Relaxed structures: TaPO5

In TaPO5, every P atom was replaced by As or Sb. Each began in the structure of TaPO5, and the atoms and the lattice relaxed within its symmetry.

TaPO5 (P4/nmm), relaxed in HSE06:
{"group": "P4/nmm", "origin": 2, "cell": {"a": 6.455, "c": 4.008}, "sites": [["O", "2c", 0.25, 0.25, 0.2845], ["O", "8i", 0.0552, 0.75, 0.2154], ["P", "2a", 0.25, 0.75, 0], ["Ta", "2c", 0.25, 0.25, 0.7337]]}

TaAsO5 (P4/nmm), relaxed in HSE06:
{"group": "P4/nmm", "origin": 2, "cell": {"a": 6.714, "c": 3.974}, "sites": [["As", "2a", 0.25, 0.75, 0], ["O", "2c", 0.25, 0.25, 0.2714], ["O", "8i", 0.0441, 0.75, 0.2347], ["Ta", "2c", 0.25, 0.25, 0.7303]]}

TaAsO5 (P4/nmm), relaxed in PBEsol:
{"group": "P4/nmm", "origin": 2, "cell": {"a": 6.737, "c": 3.939}, "sites": [["As", "2a", 0.25, 0.75, 0], ["O", "2c", 0.25, 0.25, 0.265], ["O", "8i", 0.0439, 0.75, 0.2414], ["Ta", "2c", 0.25, 0.25, 0.737]]}

TaAsO5 (P4/nmm), relaxed in r2SCAN:
{"group": "P4/nmm", "origin": 2, "cell": {"a": 6.713, "c": 3.965}, "sites": [["As", "2a", 0.25, 0.75, 0], ["O", "2c", 0.25, 0.25, 0.2664], ["O", "8i", 0.0447, 0.75, 0.2386], ["Ta", "2c", 0.25, 0.25, 0.7298]]}

TaSbO5 (P4/nmm), unstable to distortion according to a learned potential, relaxed in PBEsol:
{"group": "P4/nmm", "origin": 2, "cell": {"a": 7.089, "c": 3.893}, "sites": [["O", "2c", 0.25, 0.25, 0.2418], ["O", "8i", 0.03, 0.75, 0.2668], ["Sb", "2a", 0.25, 0.75, 0], ["Ta", "2c", 0.25, 0.25, 0.7292]]}

TaSbO5 (P4/nmm), unstable to distortion according to a learned potential, relaxed in r2SCAN:
{"group": "P4/nmm", "origin": 2, "cell": {"a": 7.069, "c": 3.916}, "sites": [["O", "2c", 0.25, 0.25, 0.2421], ["O", "8i", 0.0306, 0.75, 0.2634], ["Sb", "2a", 0.25, 0.75, 0], ["Ta", "2c", 0.25, 0.25, 0.7191]]}

TaAsO5 (P4/nmm), held on the lattice of TaPO5, relaxed in HSE06:
{"group": "P4/nmm", "origin": 2, "cell": {"a": 6.455, "c": 4.009}, "sites": [["As", "2a", 0.25, 0.75, 0], ["O", "2c", 0.25, 0.25, 0.2427], ["O", "8i", 0.0478, 0.75, 0.2499], ["Ta", "2c", 0.25, 0.25, 0.6941]]}

TaAsO5 (P4/nmm), held on the lattice of TaPO5, relaxed in PBEsol:
{"group": "P4/nmm", "origin": 2, "cell": {"a": 6.47, "c": 3.98}, "sites": [["As", "2a", 0.25, 0.75, 0], ["O", "2c", 0.25, 0.25, 0.2359], ["O", "8i", 0.0479, 0.75, 0.2567], ["Ta", "2c", 0.25, 0.25, 0.6959]]}

TaAsO5 (P4/nmm), held on the lattice of TaPO5, relaxed in r2SCAN:
{"group": "P4/nmm", "origin": 2, "cell": {"a": 6.453, "c": 3.998}, "sites": [["As", "2a", 0.25, 0.75, 0], ["O", "2c", 0.25, 0.25, 0.2382], ["O", "8i", 0.0483, 0.75, 0.2532], ["Ta", "2c", 0.25, 0.25, 0.6931]]}
